Relaxed structures: C5Si7

Shear strain was applied to C5Si7 between [1-100] and [0001]. The strain is the decrease of the right angle between them, in hundredths of a radian. Only the atoms relaxed in the strained cells.

C5Si7 (P3m1), +1.8% shear strain between [1-100] and [0001], relaxed in PBEsol (VASP):
{"group": "Cm", "cell": {"a": 5.412, "b": 3.124, "c": 16.567, "beta": 91.03}, "sites": [["C", "2a", 0.1626, 0.5, 0.3241], ["C", "2a", 0.3327, 0, 0.4753], ["C", "2a", 0.3341, 0, 0.796], ["C", "2a", 0.3351, 0, 0.6978], ["C", "2a", 0.3357, 0, 0.0173], ["Si", "2a", 0.167, 0.5, 0.2104], ["Si", "2a", 0.1673, 0.5, 0.6574], ["Si", "2a", 0.1675, 0.5, 0.9795], ["Si", "2a", 0.1676, 0.5, 0.5138], ["Si", "2a", 0.1686, 0.5, 0.8364], ["Si", "2a", 0.3307, 0, 0.3613], ["Si", "2a", 0.3312, 0, 0.1307]]}

C5Si7 (P3m1), +3.6% shear strain between [1-100] and [0001], relaxed in PBEsol (VASP):
{"group": "Cm", "cell": {"a": 5.412, "b": 3.124, "c": 16.569, "beta": 92.06}, "sites": [["C", "2a", 0.1591, 0.5, 0.3241], ["C", "2a", 0.3322, 0, 0.4754], ["C", "2a", 0.3351, 0, 0.796], ["C", "2a", 0.3369, 0, 0.6978], ["C", "2a", 0.3373, 0, 0.0172], ["Si", "2a", 0.1671, 0.5, 0.2105], ["Si", "2a", 0.1676, 0.5, 0.9795], ["Si", "2a", 0.168, 0.5, 0.6574], ["Si", "2a", 0.1687, 0.5, 0.5138], ["Si", "2a", 0.1708, 0.5, 0.8364], ["Si", "2a", 0.3285, 0, 0.3613], ["Si", "2a", 0.3286, 0, 0.1306]]}

C5Si7 (P3m1), +5.4% shear strain between [1-100] and [0001], relaxed in PBEsol (VASP):
{"group": "Cm", "cell": {"a": 5.413, "b": 3.124, "c": 16.572, "beta": 93.09}, "sites": [["C", "2a", 0.1554, 0.5, 0.3242], ["C", "2a", 0.3316, 0, 0.4754], ["C", "2a", 0.3367, 0, 0.7959], ["C", "2a", 0.3388, 0, 0.6978], ["C", "2a", 0.3389, 0, 0.0172], ["Si", "2a", 0.1668, 0.5, 0.2106], ["Si", "2a", 0.1678, 0.5, 0.9794], ["Si", "2a", 0.1688, 0.5, 0.6574], ["Si", "2a", 0.1697, 0.5, 0.5139], ["Si", "2a", 0.1737, 0.5, 0.8363], ["Si", "2a", 0.3256, 0, 0.1305], ["Si", "2a", 0.3261, 0, 0.3613]]}
